Relaxed structures: TaCr2

A uniaxial stress strained TaCr2 along [111]. Positive strain is tensile. The atoms and the rest of the lattice relaxed, so that the only stress is the imposed one.

TaCr2 (Fd-3m), relaxed in BEEF-vdW (VASP):
{"group": "Fd-3m", "origin": 2, "cell": {"a": 6.933}, "sites": [["Cr", "16c", 0, 0, 0], ["Ta", "8b", 0.125, 0.125, 0.625]]}

TaCr2 (Fd-3m), -2% uniaxial strain along [111], relaxed in r2SCAN (our DFT code):
{"group": "R-3m", "cell": {"a": 4.908, "c": 11.701}, "sites": [["Cr", "3a", 0, 0, 0], ["Cr", "9d", 0, 0.5, 0.5], ["Ta", "6c", 0, 0, 0.3747]]}

TaCr2 (Fd-3m), -2% uniaxial strain along [111], relaxed in PBEsol (our DFT code):
{"group": "R-3m", "cell": {"a": 4.883, "c": 11.639}, "sites": [["Cr", "3b", 0, 0, 0.5], ["Cr", "9e", 0, 0.5, 0], ["Ta", "6c", 0, 0, 0.1253]]}

TaCr2 (Fd-3m), -2% uniaxial strain along [111], relaxed in BEEF-vdW (VASP):
{"group": "R-3m", "cell": {"a": 4.937, "c": 11.768}, "sites": [["Cr", "3a", 0, 0, 0], ["Cr", "9d", 0, 0.5, 0.5], ["Ta", "6c", 0, 0, 0.3747]]}

TaCr2 (Fd-3m), -2% uniaxial strain along [111], relaxed in LAK (VASP):
{"group": "R-3m", "cell": {"a": 4.965, "c": 11.839}, "sites": [["Cr", "3b", 0, 0, 0.5], ["Cr", "9e", 0, 0.5, 0], ["Ta", "6c", 0, 0, 0.1254]]}

TaCr2 (Fd-3m), -2% uniaxial strain along [111], relaxed in HSE06 (our DFT code):
{"group": "R-3m", "cell": {"a": 4.886, "c": 11.647}, "sites": [["Cr", "3a", 0, 0, 0], ["Cr", "9d", 0, 0.5, 0.5], ["Ta", "6c", 0, 0, 0.3747]]}

TaCr2 (Fd-3m), -1% uniaxial strain along [111], relaxed in r2SCAN (our DFT code):
{"group": "R-3m", "cell": {"a": 4.891, "c": 11.821}, "sites": [["Cr", "3a", 0, 0, 0], ["Cr", "9d", 0, 0.5, 0.5], ["Ta", "6c", 0, 0, 0.3748]]}

TaCr2 (Fd-3m), -1% uniaxial strain along [111], relaxed in PBEsol (our DFT code):
{"group": "R-3m", "cell": {"a": 4.866, "c": 11.758}, "sites": [["Cr", "3b", 0, 0, 0.5], ["Cr", "9e", 0, 0.5, 0], ["Ta", "6c", 0, 0, 0.1251]]}

TaCr2 (Fd-3m), -1% uniaxial strain along [111], relaxed in BEEF-vdW (VASP):
{"group": "R-3m", "cell": {"a": 4.919, "c": 11.889}, "sites": [["Cr", "3a", 0, 0, 0], ["Cr", "9d", 0, 0.5, 0.5], ["Ta", "6c", 0, 0, 0.3748]]}

TaCr2 (Fd-3m), -1% uniaxial strain along [111], relaxed in LAK (VASP):
{"group": "R-3m", "cell": {"a": 4.948, "c": 11.96}, "sites": [["Cr", "3a", 0, 0, 0], ["Cr", "9d", 0, 0.5, 0.5], ["Ta", "6c", 0, 0, 0.3748]]}

TaCr2 (Fd-3m), -1% uniaxial strain along [111], relaxed in HSE06 (our DFT code):
{"group": "R-3m", "cell": {"a": 4.869, "c": 11.766}, "sites": [["Cr", "3a", 0, 0, 0], ["Cr", "9d", 0, 0.5, 0.5], ["Ta", "6c", 0, 0, 0.3748]]}

TaCr2 (Fd-3m), +1% uniaxial strain along [111], relaxed in r2SCAN (our DFT code):
{"group": "R-3m", "cell": {"a": 4.858, "c": 12.059}, "sites": [["Cr", "3b", 0, 0, 0.5], ["Cr", "9e", 0, 0.5, 0], ["Ta", "6c", 0, 0, 0.1248]]}

TaCr2 (Fd-3m), +1% uniaxial strain along [111], relaxed in PBEsol (our DFT code):
{"group": "R-3m", "cell": {"a": 4.832, "c": 11.995}, "sites": [["Cr", "3b", 0, 0, 0.5], ["Cr", "9e", 0, 0.5, 0], ["Ta", "6c", 0, 0, 0.1249]]}

TaCr2 (Fd-3m), +1% uniaxial strain along [111], relaxed in BEEF-vdW (VASP):
{"group": "R-3m", "cell": {"a": 4.886, "c": 12.129}, "sites": [["Cr", "3a", 0, 0, 0], ["Cr", "9d", 0, 0.5, 0.5], ["Ta", "6c", 0, 0, 0.3751]]}

TaCr2 (Fd-3m), +1% uniaxial strain along [111], relaxed in LAK (VASP):
{"group": "R-3m", "cell": {"a": 4.916, "c": 12.202}, "sites": [["Cr", "3a", 0, 0, 0], ["Cr", "9d", 0, 0.5, 0.5], ["Ta", "6c", 0, 0, 0.3752]]}

TaCr2 (Fd-3m), +1% uniaxial strain along [111], relaxed in HSE06 (our DFT code):
{"group": "R-3m", "cell": {"a": 4.836, "c": 12.004}, "sites": [["Cr", "3a", 0, 0, 0], ["Cr", "9d", 0, 0.5, 0.5], ["Ta", "6c", 0, 0, 0.3752]]}

TaCr2 (Fd-3m), +2% uniaxial strain along [111], relaxed in r2SCAN (our DFT code):
{"group": "R-3m", "cell": {"a": 4.843, "c": 12.179}, "sites": [["Cr", "3b", 0, 0, 0.5], ["Cr", "9e", 0, 0.5, 0], ["Ta", "6c", 0, 0, 0.1247]]}

TaCr2 (Fd-3m), +2% uniaxial strain along [111], relaxed in PBEsol (our DFT code):
{"group": "R-3m", "cell": {"a": 4.816, "c": 12.114}, "sites": [["Cr", "3a", 0, 0, 0], ["Cr", "9d", 0, 0.5, 0.5], ["Ta", "6c", 0, 0, 0.3753]]}

TaCr2 (Fd-3m), +2% uniaxial strain along [111], relaxed in BEEF-vdW (VASP):
{"group": "R-3m", "cell": {"a": 4.871, "c": 12.249}, "sites": [["Cr", "3b", 0, 0, 0.5], ["Cr", "9e", 0, 0.5, 0], ["Ta", "6c", 0, 0, 0.1247]]}

TaCr2 (Fd-3m), +2% uniaxial strain along [111], relaxed in LAK (VASP):
{"group": "R-3m", "cell": {"a": 4.901, "c": 12.322}, "sites": [["Cr", "3a", 0, 0, 0], ["Cr", "9d", 0, 0.5, 0.5], ["Ta", "6c", 0, 0, 0.3754]]}

TaCr2 (Fd-3m), +2% uniaxial strain along [111], relaxed in HSE06 (our DFT code):
{"group": "R-3m", "cell": {"a": 4.82, "c": 12.123}, "sites": [["Cr", "3b", 0, 0, 0.5], ["Cr", "9e", 0, 0.5, 0], ["Ta", "6c", 0, 0, 0.1246]]}

TaCr2 (Fd-3m), +2% uniaxial strain along [111], other dimensions held, relaxed in r2SCAN (our DFT code):
{"group": "R-3m", "cell": {"a": 4.875, "c": 12.179}, "sites": [["Cr", "3a", 0, 0, 0], ["Cr", "9d", 0, 0.5, 0.5], ["Ta", "6c", 0, 0, 0.3753]]}

TaCr2 (Fd-3m), +2% uniaxial strain along [111], other dimensions held, relaxed in PBEsol (our DFT code):
{"group": "R-3m", "cell": {"a": 4.849, "c": 12.114}, "sites": [["Cr", "3b", 0, 0, 0.5], ["Cr", "9e", 0, 0.5, 0], ["Ta", "6c", 0, 0, 0.1248]]}

TaCr2 (Fd-3m), +2% uniaxial strain along [111], other dimensions held, relaxed in BEEF-vdW (VASP):
{"group": "R-3m", "cell": {"a": 4.903, "c": 12.249}, "sites": [["Cr", "3a", 0, 0, 0], ["Cr", "9d", 0, 0.5, 0.5], ["Ta", "6c", 0, 0, 0.3752]]}

TaCr2 (Fd-3m), +2% uniaxial strain along [111], other dimensions held, relaxed in LAK (VASP):
{"group": "R-3m", "cell": {"a": 4.932, "c": 12.322}, "sites": [["Cr", "3b", 0, 0, 0.5], ["Cr", "9e", 0, 0.5, 0], ["Ta", "6c", 0, 0, 0.1247]]}

TaCr2 (Fd-3m), +2% uniaxial strain along [111], other dimensions held, relaxed in HSE06 (our DFT code):
{"group": "R-3m", "cell": {"a": 4.852, "c": 12.123}, "sites": [["Cr", "3a", 0, 0, 0], ["Cr", "9d", 0, 0.5, 0.5], ["Ta", "6c", 0, 0, 0.3753]]}
